Relaxed structures: GaAlS3

Biaxial strain was applied to GaAlS3 in the (010) plane. Positive strain is tensile. Indices refer to the conventional cell of the ordered crystal (Cmc21). The atoms and the rest of the lattice relaxed, so that the only stress is the imposed one.

GaAlS3 (Cmc21), relaxed in rev-vdW-DF2 (VASP):
{"group": "Cmc2_1", "cell": {"a": 3.615, "b": 18.43, "c": 5.898}, "sites": [["Al", "4a", 0, 0.3299, 0.9403], ["Ga", "4a", 0, 0.1178, 0.9991], ["S", "4a", 0, 0.1093, 0.6212], ["S", "4a", 0, 0.2269, 0.2048], ["S", "4a", 0, 0.4334, 0.6739]]}

GaAlS3 (Cmc21), -0.75% biaxial strain in the (010) plane, relaxed in HSE06+D3 (VASP):
{"group": "Cmc2_1", "cell": {"a": 3.564, "b": 18.823, "c": 5.813}, "sites": [["Al", "4a", 0, 0.328, 0.561], ["Ga", "4a", 0, 0.1199, 0.4991], ["S", "4a", 0, 0.1136, 0.8779], ["S", "4a", 0, 0.2265, 0.2975], ["S", "4a", 0, 0.4298, 0.825]]}

GaAlS3 (Cmc21), -0.75% biaxial strain in the (010) plane, relaxed in rev-vdW-DF2 (VASP):
{"group": "Cmc2_1", "cell": {"a": 3.588, "b": 18.511, "c": 5.854}, "sites": [["Al", "4a", 0, 0.3297, 0.5601], ["Ga", "4a", 0, 0.1177, 0.5003], ["S", "4a", 0, 0.1092, 0.8794], ["S", "4a", 0, 0.2267, 0.296], ["S", "4a", 0, 0.4339, 0.8249]]}

GaAlS3 (Cmc21), -0.75% biaxial strain in the (010) plane, relaxed in r2SCAN+D3(BJ) (VASP):
{"group": "Cmc2_1", "cell": {"a": 3.564, "b": 18.499, "c": 5.816}, "sites": [["Al", "4a", 0, 0.3293, 0.9394], ["Ga", "4a", 0, 0.1175, 0.0007], ["S", "4a", 0, 0.1111, 0.6225], ["S", "4a", 0, 0.2262, 0.2022], ["S", "4a", 0, 0.4332, 0.6745]]}

GaAlS3 (Cmc21), -1.5% biaxial strain in the (010) plane, relaxed in HSE06+D3 (VASP):
{"group": "Cmc2_1", "cell": {"a": 3.537, "b": 18.917, "c": 5.769}, "sites": [["Al", "4a", 0, 0.3278, 0.9385], ["Ga", "4a", 0, 0.1197, 0.0016], ["S", "4a", 0, 0.1136, 0.6216], ["S", "4a", 0, 0.2263, 0.2015], ["S", "4a", 0, 0.4303, 0.6762]]}

GaAlS3 (Cmc21), -1.5% biaxial strain in the (010) plane, relaxed in rev-vdW-DF2 (VASP):
{"group": "Cmc2_1", "cell": {"a": 3.561, "b": 18.603, "c": 5.81}, "sites": [["Al", "4a", 0, 0.3295, 0.9395], ["Ga", "4a", 0, 0.1176, 0.0003], ["S", "4a", 0, 0.1092, 0.6201], ["S", "4a", 0, 0.2266, 0.2032], ["S", "4a", 0, 0.4343, 0.6763]]}

GaAlS3 (Cmc21), -1.5% biaxial strain in the (010) plane, relaxed in r2SCAN+D3(BJ) (VASP):
{"group": "Cmc2_1", "cell": {"a": 3.537, "b": 18.593, "c": 5.772}, "sites": [["Al", "4a", 0, 0.329, 0.939], ["Ga", "4a", 0, 0.1175, 0.0015], ["S", "4a", 0, 0.1111, 0.6219], ["S", "4a", 0, 0.2261, 0.2014], ["S", "4a", 0, 0.4336, 0.6756]]}

GaAlS3 (Cmc21), -2.25% biaxial strain in the (010) plane, relaxed in HSE06+D3 (VASP):
{"group": "Cmc2_1", "cell": {"a": 3.51, "b": 19.005, "c": 5.725}, "sites": [["Al", "4a", 0, 0.3276, 0.9381], ["Ga", "4a", 0, 0.1195, 0.0024], ["S", "4a", 0, 0.1136, 0.621], ["S", "4a", 0, 0.2261, 0.2005], ["S", "4a", 0, 0.4308, 0.6774]]}

GaAlS3 (Cmc21), -2.25% biaxial strain in the (010) plane, relaxed in rev-vdW-DF2 (VASP):
{"group": "Cmc2_1", "cell": {"a": 3.533, "b": 18.692, "c": 5.766}, "sites": [["Al", "4a", 0, 0.3294, 0.9392], ["Ga", "4a", 0, 0.1175, 0.0011], ["S", "4a", 0, 0.1092, 0.6195], ["S", "4a", 0, 0.2264, 0.2023], ["S", "4a", 0, 0.4347, 0.6773]]}

GaAlS3 (Cmc21), -2.25% biaxial strain in the (010) plane, relaxed in r2SCAN+D3(BJ) (VASP):
{"group": "Cmc2_1", "cell": {"a": 3.51, "b": 18.686, "c": 5.728}, "sites": [["Al", "4a", 0, 0.3288, 0.5614], ["Ga", "4a", 0, 0.1175, 0.4977], ["S", "4a", 0, 0.1112, 0.8786], ["S", "4a", 0, 0.2259, 0.2996], ["S", "4a", 0, 0.434, 0.8233]]}

GaAlS3 (Cmc21), -2.25% biaxial strain in the (010) plane, other dimensions held, relaxed in HSE06+D3 (VASP):
{"group": "Cmc2_1", "cell": {"a": 3.51, "b": 18.759, "c": 5.725}, "sites": [["Al", "4a", 0, 0.3284, 0.9381], ["Ga", "4a", 0, 0.1184, 0.0021], ["S", "4a", 0, 0.1121, 0.6209], ["S", "4a", 0, 0.2261, 0.2009], ["S", "4a", 0, 0.4325, 0.6773]]}

GaAlS3 (Cmc21), -2.25% biaxial strain in the (010) plane, other dimensions held, relaxed in rev-vdW-DF2 (VASP):
{"group": "Cmc2_1", "cell": {"a": 3.533, "b": 18.43, "c": 5.766}, "sites": [["Al", "4a", 0, 0.3302, 0.9392], ["Ga", "4a", 0, 0.1163, 0.0007], ["S", "4a", 0, 0.1077, 0.6194], ["S", "4a", 0, 0.2265, 0.2028], ["S", "4a", 0, 0.4364, 0.6773]]}

GaAlS3 (Cmc21), -2.25% biaxial strain in the (010) plane, other dimensions held, relaxed in r2SCAN+D3(BJ) (VASP):
{"group": "Cmc2_1", "cell": {"a": 3.51, "b": 18.422, "c": 5.728}, "sites": [["Al", "4a", 0, 0.3297, 0.5613], ["Ga", "4a", 0, 0.1168, 0.4982], ["S", "4a", 0, 0.1096, 0.8787], ["S", "4a", 0, 0.2262, 0.2985], ["S", "4a", 0, 0.4354, 0.8239]]}
